Relaxed structures: Ti3C2Si

In Ti3C2Si, every Si atom was replaced by V, Sn or Ta. Each began in the structure of Ti3C2Si, and the atoms and the lattice relaxed within its symmetry.

Ti3C2Si (P63/mmc), relaxed in LDA (VASP):
{"group": "P6_3/mmc", "cell": {"a": 3.023, "c": 17.47}, "sites": [["C", "4f", "1/3", "2/3", 0.5722], ["Si", "2b", 0, 0, 0.25], ["Ti", "2a", 0, 0, 0], ["Ti", "4f", "1/3", "2/3", 0.1348]]}

Ti3C2Si (P63/mmc), relaxed in SCAN+rVV10 (VASP):
{"group": "P6_3/mmc", "cell": {"a": 3.062, "c": 17.672}, "sites": [["C", "4f", "1/3", "2/3", 0.5722], ["Si", "2b", 0, 0, 0.25], ["Ti", "2a", 0, 0, 0], ["Ti", "4f", "1/3", "2/3", 0.1346]]}

Ti3C2V (P63/mmc), relaxed in SCAN+rVV10 (VASP):
{"group": "P6_3/mmc", "cell": {"a": 2.993, "c": 18.947}, "sites": [["C", "4f", "1/3", "2/3", 0.5682], ["Ti", "2a", 0, 0, 0], ["Ti", "4f", "1/3", "2/3", 0.1289], ["V", "2b", 0, 0, 0.25]]}

Ti3C2V (P63/mmc), relaxed in r2SCAN+SOC (our DFT code):
{"group": "P6_3/mmc", "cell": {"a": 3.002, "c": 18.964}, "sites": [["C", "4f", "1/3", "2/3", 0.5683], ["Ti", "2a", 0, 0, 0], ["Ti", "4f", "1/3", "2/3", 0.1289], ["V", "2b", 0, 0, 0.25]]}

Ti3C2V (P63/mmc), relaxed in HISS (our DFT code):
{"group": "P6_3/mmc", "cell": {"a": 2.973, "c": 19.051}, "sites": [["C", "4f", "1/3", "2/3", 0.5675], ["Ti", "2a", 0, 0, 0], ["Ti", "4f", "1/3", "2/3", 0.127], ["V", "2b", 0, 0, 0.25]]}

Ti3C2V (P63/mmc), relaxed in HSE06 (our DFT code):
{"group": "P6_3/mmc", "cell": {"a": 2.981, "c": 19.016}, "sites": [["C", "4f", "1/3", "2/3", 0.5678], ["Ti", "2a", 0, 0, 0], ["Ti", "4f", "1/3", "2/3", 0.1278], ["V", "2b", 0, 0, 0.25]]}

Ti3C2Sn (P63/mmc), relaxed in LDA (VASP):
{"group": "P6_3/mmc", "cell": {"a": 3.093, "c": 18.365}, "sites": [["C", "4f", "1/3", "2/3", 0.5683], ["Sn", "2b", 0, 0, 0.25], ["Ti", "2a", 0, 0, 0], ["Ti", "4f", "1/3", "2/3", 0.125]]}

Ti3C2Sn (P63/mmc), relaxed in SCAN+rVV10 (VASP):
{"group": "P6_3/mmc", "cell": {"a": 3.129, "c": 18.557}, "sites": [["C", "4f", "1/3", "2/3", 0.5686], ["Sn", "2b", 0, 0, 0.25], ["Ti", "2a", 0, 0, 0], ["Ti", "4f", "1/3", "2/3", 0.1254]]}

Ti3C2Sn (P63/mmc), relaxed in r2SCAN+SOC (our DFT code):
{"group": "P6_3/mmc", "cell": {"a": 3.137, "c": 18.673}, "sites": [["C", "4f", "1/3", "2/3", 0.5685], ["Sn", "2b", 0, 0, 0.25], ["Ti", "2a", 0, 0, 0], ["Ti", "4f", "1/3", "2/3", 0.1246]]}

Ti3C2Sn (P63/mmc), relaxed in HISS (our DFT code):
{"group": "P6_3/mmc", "cell": {"a": 3.105, "c": 18.537}, "sites": [["C", "4f", "1/3", "2/3", 0.5685], ["Sn", "2b", 0, 0, 0.25], ["Ti", "2a", 0, 0, 0], ["Ti", "4f", "1/3", "2/3", 0.1245]]}

Ti3C2Sn (P63/mmc), relaxed in HSE06 (our DFT code):
{"group": "P6_3/mmc", "cell": {"a": 3.118, "c": 18.607}, "sites": [["C", "4f", "1/3", "2/3", 0.5684], ["Sn", "2b", 0, 0, 0.25], ["Ti", "2a", 0, 0, 0], ["Ti", "4f", "1/3", "2/3", 0.1245]]}

Ti3C2Ta (P63/mmc), relaxed in SCAN+rVV10 (VASP):
{"group": "P6_3/mmc", "cell": {"a": 3.013, "c": 19.561}, "sites": [["C", "4f", "1/3", "2/3", 0.5661], ["Ta", "2b", 0, 0, 0.25], ["Ti", "2a", 0, 0, 0], ["Ti", "4f", "1/3", "2/3", 0.1239]]}

Ti3C2Ta (P63/mmc), relaxed in HISS (our DFT code):
{"group": "P6_3/mmc", "cell": {"a": 3.003, "c": 19.6}, "sites": [["C", "4f", "1/3", "2/3", 0.5654], ["Ta", "2b", 0, 0, 0.25], ["Ti", "2a", 0, 0, 0], ["Ti", "4f", "1/3", "2/3", 0.1226]]}
